Relaxed structures: ScSb3Se2Te4

One point defect at a time was put into a sheet of ScSb3Se2Te4: Te-on-Se antisite (3-fold site); Se-on-Sb antisite (site 1 of 3); Sb vacancy (site 3 of 3). The perfect cell has 20 atoms. Its lattice was held, and the atoms relaxed.

A neutral Te-on-Se antisite (3-fold site) in a sheet of ScSb3Se2Te4, 20-atom cell, relaxed in PBE (VASP):
20
Lattice="-7.3502 4.1625 0 0 -8.3249 0 0 0 19.982" pbc="T T F"
Te -1.126 -6.244 6.443
Te -5.051 -4.155 6.471
Te -5.051 -0.007 6.471
Te -1.132 -2.081 6.572
Sb -3.586 -6.244 7.924
Sb -3.628 -2.081 7.954
Sc -0.114 -8.239 8.323
Sc -0.114 -4.249 8.323
Se -2.291 -4.175 9.928
Se -6.306 -2.081 9.858
Se -2.291 0.012 9.928
Te -6.157 2.081 9.95
Sb -1.169 -6.244 11.61
Sb -1.189 -2.081 11.793
Sb -4.88 -4.141 12.065
Sb -4.88 -0.021 12.065
Te -0.002 -8.308 13.582
Te -3.616 -6.244 13.626
Te -0.002 -4.179 13.582
Te -3.61 -2.081 13.773

A neutral Se-on-Sb antisite (site 1 of 3) in a sheet of ScSb3Se2Te4, 20-atom cell, relaxed in PBE (VASP):
20
Lattice="-7.3502 4.1625 0 0 -8.3249 0 0 0 19.982" pbc="T T F"
Te -1.156 -6.263 6.513
Te -5.083 -4.201 6.474
Te -1.16 -2.11 6.529
Te -5.075 -0.019 6.478
Sb -3.616 -6.252 7.924
Sb -3.639 -2.105 7.933
Sc -0.079 -4.192 8.373
Sc -0.114 -0.031 8.407
Se -6.317 -2.132 9.806
Se -2.309 -4.204 9.889
Se -2.342 -0.04 9.936
Se -6.337 2.072 9.883
Sb -1.153 -6.27 11.569
Sb -1.157 -2.058 11.553
Sb -4.901 -4.122 11.907
Se -4.93 0.069 12.886
Te -7.336 4.118 13.475
Te -0.116 -4.253 13.613
Te -3.73 -2.144 13.694
Te -3.3 -5.675 13.758

A neutral Sb vacancy (site 3 of 3) in a sheet of ScSb3Se2Te4, 20-atom cell, spin-polarized, relaxed in PBE (VASP) (doubtful: the cell, or its vacuum, may be too small for this result):
19
Lattice="-7.3502 4.1625 0 0 -8.3249 0 0 0 19.982" pbc="T T F"
Te -5.537 -0.483 6.312
Te -0.558 -6.109 6.398
Te -1.215 -1.976 6.612
Te -4.917 -4.499 6.844
Sb -3.726 -2.21 8.011
Sc -0.004 -8.282 8.446
Sc -0.129 -4.051 8.478
Se -2.34 -4.139 9.934
Se -6.3 -1.999 9.937
Se -2.243 0.066 9.923
Se -6.273 2.122 9.883
Sb -1.161 -2.054 11.577
Sb -1.18 -6.242 11.696
Sb -4.908 -4.104 12.008
Sb -4.914 0.048 11.988
Te -0.002 -8.292 13.55
Te -3.64 -6.19 13.625
Te -3.633 -2.023 13.59
Te -7.333 0.053 13.553
